Relaxed structures: Ti4Ni2O

In Ti4Ni2O, one Ni atom in 8 was replaced by Cu or Pt. All runs used one cell of 28 atoms, in which the atoms and the lattice relaxed.

Cu substituting for Ni in Ti4Ni2O (Fd-3m), 1 in 8, spin-polarized, relaxed in r2SCAN:
{"group": "R3m", "cell": {"a": 7.992, "c": 19.554}, "sites": [["Cu", "3a", 0, 0, 0.8328], ["Ni", "3a", 0, 0, 0.4173], ["Ni", "9b", 0.11, 0.2201, 0.7229], ["Ni", "9b", 0.2196, 0.1098, 0.5273], ["O", "3a", 0, 0, 0.1252], ["O", "9b", 0.1667, 0.3334, 0.9583], ["Ti", "3a", 0, 0, 0.6256], ["Ti", "9b", 0.0042, 0.5021, 0.1239], ["Ti", "9b", 0.0885, 0.5443, 0.9778], ["Ti", "9b", 0.0895, 0.5448, 0.7276], ["Ti", "9b", 0.2094, 0.4189, 0.6062], ["Ti", "9b", 0.2113, 0.4226, 0.8557]]}

Cu substituting for Ni in Ti4Ni2O (Fd-3m), 1 in 8, spin-polarized, relaxed in PBEsol:
{"group": "R3m", "cell": {"a": 7.914, "c": 19.421}, "sites": [["Cu", "3a", 0, 0, 0.1678], ["Ni", "3a", 0, 0, 0.5881], ["Ni", "9b", 0.1052, 0.5526, 0.1373], ["Ni", "9b", 0.219, 0.4379, 0.9445], ["O", "3a", 0, 0, 0.8751], ["O", "9b", 0.1669, 0.3338, 0.7084], ["Ti", "3a", 0, 0, 0.3739], ["Ti", "9b", 0.0906, 0.5453, 0.4775], ["Ti", "9b", 0.0915, 0.5457, 0.727], ["Ti", "9b", 0.1696, 0.3393, 0.2086], ["Ti", "9b", 0.2114, 0.4227, 0.3562], ["Ti", "9b", 0.2115, 0.4229, 0.6056]]}

Cu substituting for Ni in Ti4Ni2O (Fd-3m), 1 in 8, spin-polarized, relaxed in r2SCAN+rVV10:
{"group": "R3m", "cell": {"a": 7.967, "c": 19.498}, "sites": [["Cu", "3a", 0, 0, 0.8328], ["Ni", "3a", 0, 0, 0.4172], ["Ni", "9b", 0.1104, 0.2208, 0.7228], ["Ni", "9b", 0.2197, 0.1099, 0.5274], ["O", "3a", 0, 0, 0.1251], ["O", "9b", 0.1667, 0.3334, 0.9583], ["Ti", "3a", 0, 0, 0.6257], ["Ti", "9b", 0.004, 0.502, 0.124], ["Ti", "9b", 0.0886, 0.5443, 0.9778], ["Ti", "9b", 0.0894, 0.5447, 0.7277], ["Ti", "9b", 0.2095, 0.4191, 0.6061], ["Ti", "9b", 0.2113, 0.4226, 0.8557]]}

Pt substituting for Ni in Ti4Ni2O (Fd-3m), 1 in 8, spin-polarized, relaxed in r2SCAN:
{"group": "R3m", "cell": {"a": 8.021, "c": 19.539}, "sites": [["Ni", "3a", 0, 0, 0.4139], ["Ni", "9b", 0.1089, 0.5544, 0.3877], ["Ni", "9b", 0.221, 0.4421, 0.1949], ["O", "3a", 0, 0, 0.1251], ["O", "9b", 0.1669, 0.3338, 0.9582], ["Pt", "3a", 0, 0, 0.8395], ["Ti", "3a", 0, 0, 0.6243], ["Ti", "9b", 0.0092, 0.5046, 0.1227], ["Ti", "9b", 0.0899, 0.545, 0.7276], ["Ti", "9b", 0.0915, 0.5458, 0.9766], ["Ti", "9b", 0.2079, 0.4157, 0.6089], ["Ti", "9b", 0.212, 0.4239, 0.8557]]}

Pt substituting for Ni in Ti4Ni2O (Fd-3m), 1 in 8, spin-polarized, relaxed in PBEsol:
{"group": "R3m", "cell": {"a": 7.958, "c": 19.416}, "sites": [["Ni", "3a", 0, 0, 0.4079], ["Ni", "9b", 0.1074, 0.5537, 0.3888], ["Ni", "9b", 0.2183, 0.4366, 0.1965], ["O", "3a", 0, 0, 0.125], ["O", "9b", 0.1668, 0.3337, 0.9581], ["Pt", "3a", 0, 0, 0.8387], ["Ti", "3a", 0, 0, 0.6254], ["Ti", "9b", 0.0123, 0.5062, 0.1234], ["Ti", "9b", 0.0894, 0.5447, 0.9764], ["Ti", "9b", 0.0908, 0.5454, 0.7271], ["Ti", "9b", 0.2083, 0.4167, 0.6084], ["Ti", "9b", 0.2116, 0.4233, 0.8556]]}

Pt substituting for Ni in Ti4Ni2O (Fd-3m), 1 in 8, spin-polarized, relaxed in r2SCAN+rVV10:
{"group": "R3m", "cell": {"a": 7.999, "c": 19.488}, "sites": [["Ni", "3a", 0, 0, 0.4137], ["Ni", "9b", 0.1088, 0.5544, 0.3879], ["Ni", "9b", 0.2209, 0.4418, 0.1949], ["O", "3a", 0, 0, 0.1251], ["O", "9b", 0.1669, 0.3337, 0.9582], ["Pt", "3a", 0, 0, 0.8395], ["Ti", "3a", 0, 0, 0.6244], ["Ti", "9b", 0.0094, 0.5047, 0.1227], ["Ti", "9b", 0.0899, 0.5449, 0.7276], ["Ti", "9b", 0.0914, 0.5457, 0.9766], ["Ti", "9b", 0.2078, 0.4155, 0.6088], ["Ti", "9b", 0.2119, 0.4237, 0.8557]]}
